Hf3TiCN3 (Pmm2)

This crystal was built from Hf3ZrCN3 (Pmm2; itself made from HfN by substitution) by replacing Zr by Ti.

We optimised the atoms and lattice with plane-wave PBEsol in our DFT code, keeping the symmetry. For comparison we relaxed it with the machine-learned potential PET-OMAD-S.

Computing times, on virtual CPUs of a shared AMD EPYC server
Method | k-points | One run
PBEsol (our DFT code) | 12×9×6 | 1.7 min on 1 CPU
r2SCAN (our DFT code) | 12×9×6 | 2.7 min on 1 CPU
r2SCAN-L (VASP) | 12×9×6 | not given
HSE06 (our DFT code) | 10×7×5 | 2 min on 4 CPUs
HISS (our DFT code) | 10×7×5 | 2.4 min on 4 CPUs
PET-OMAD-S | n/a | under 1 s on 1 CPU
PBEsol+DMFT (w2dynamics) | 12×8×6 | not given
One run is the wall time to compute the 8-atom cell from scratch, at fixed geometry with those k-points, plus any analysis of its bands, orbitals and charges, which differs between methods. DMFT's k-points and times are for primitive cells, which can have fewer atoms, and one run covers its bands and all the iterations of its loop.

The formation energy's elemental references include diamond-cubic C. The resistivity is only the part that phonons cause in a perfect, ordered crystal, by the Boltzmann equation with harmonic phonons and no thermal expansion. In tests, half of 74 compounds measured 1.1 to 2 times r2SCAN's value, or 1.2 to 2.1 times PBEsol's, in part from their defects. A quarter measured more, carbides often several times as much, and a few about a third less than was computed. Spin-orbit coupling is left out, and can matter with Hf: in tests with Ta, W, Re, Ir and Pt, leaving it out put the resistivity 4 to 36% low. The mean over directions is the inverse of the mean conductivity, and is near a polycrystal's value. The density of states is a broadened average over interpolated bands, and can be 20% or more from the value at the Fermi level itself. A review of the runs doubts the density of states from PBEsol (our DFT code), r2SCAN (our DFT code), r2SCAN-L (VASP), HSE06 (our DFT code) and HISS (our DFT code), as the k-mesh, or the interpolation on it, may be too coarse.

The crystal is orthorhombic (Pmm2). Its primitive cell in POSCAR format:
Hf3TiCN3
1.0
3.1586 0 0
0 4.4712 0
0 0 6.3106
C N Ti Hf
1 3 1 3
Direct
0.5 0 0.2578
0 0.5 0.9958
0.5 0 0.7454
0 0.5 0.503
0 0 0.4929
0 0 0.005
0.5 0.5 0.7433
0.5 0.5 0.2567

At 0 K, PBEsol finds no imaginary vibration in a supercell of 192 atoms.

Property | PBEsol | PET-OMAD-S
Formation energy (eV/atom) | −1.680 | −1.739
Volume per atom (Å³) | 11.14 | 11.11
Resistivity from phonons at 300 K (mean over directions), in μΩ cm | 17.1 | n/a
Bulk modulus (GPa) | 272 | 244
Density of states at E_F (states/eV per atom) | 0.32 | n/a

It has no band gap in PBEsol, and the states at the Fermi level are mainly Hf d and Ti d. It has none in HSE06 or HISS either. Dynamical mean-field theory (PBEsol+DMFT in w2dynamics; U = 4.6 eV and J = 0.57 eV on Ti d; a static U of 6 eV on N p) describes the paramagnet at 600 K. Such results depend on U and J, and some true Mott insulators stay metals. The paramagnet is a Fermi liquid. It has a mass enhancement of 1.1 and no large unscreened d moment.